Crystal record: Sn8Pb (I4/mmm)

Sn8Pb was modelled from Al8Ge (I4/mmm) by replacing Ge by Pb, then replacing Al by Sn.

Structure relaxed by r2SCAN in our DFT code. Relaxed separately: the hybrid HSE06 (our DFT code), PBEsol (our DFT code) and the machine-learned potential SevenNet-l3i5.

Computing times, on virtual CPUs of a shared Intel Xeon server
Method | k-points | One run
r2SCAN (our DFT code) | 8×8×8 | 5.4 min on 2 CPUs
r2SCAN (GPAW) | 8×8×8 | not given
PBEsol (our DFT code) | 8×8×8 | 3 min on 1 CPU
r2SCAN+SOC (our DFT code) | 8×8×8 | 6.1 min on 4 CPUs
HSE06 (our DFT code) | 8×8×8 | 2.7 min on 16 CPUs
SevenNet-l3i5 | n/a | 1.5 s on 1 CPU
One run is the wall time to compute the 9-atom cell from scratch, at fixed geometry with those k-points, plus any analysis of its bands, orbitals and charges, which differs between methods.

HSE06 tends to make a metal's bands too wide and its moments too large, so a GGA is often nearer to measurement. The density of states is a broadened average over interpolated bands, and can be 20% or more from the value at the Fermi level itself.

Formation energy (eV/atom): r2SCAN gives 0.215, HSE06 gives 0.154, PBEsol gives −0.004, SevenNet-l3i5 gives 0.052
Volume per atom (Å³): r2SCAN gives 27.80, HSE06 gives 27.67, PBEsol gives 26.93, SevenNet-l3i5 gives 28.47
Density of states at E_F (states/eV per atom): r2SCAN gives 0.48, HSE06 gives 0.44, PBEsol gives 0.49

It has no band gap in r2SCAN, and the states at the Fermi level are mainly Sn p. It has none in HSE06 either. With 11×11×11 k-points in place of 8×8×8, r2SCAN gives a density of states at E_F of 0.52 states/eV per atom.

At 0 K, SevenNet-l3i5 finds almost no stiffness against one strain. In r2SCAN it is unstable against its elements.

The crystal is tetragonal (I4/mmm). Its primitive cell in fractional coordinates:
a, b, c = 7.64, 7.64, 7.64 Å; α, β, γ = 95.53°, 95.53°, 143.83°
Sn 0.3295 0.3295 0.659
Sn 0.6705 0.6705 0.341
Sn 0.3295 0.6705 0
Sn 0.6705 0.3295 0
Sn 0 0.3362 0.3362
Sn 0 0.6638 0.6638
Sn 0.3362 0 0.3362
Sn 0.6638 0 0.6638
Pb 0 0 0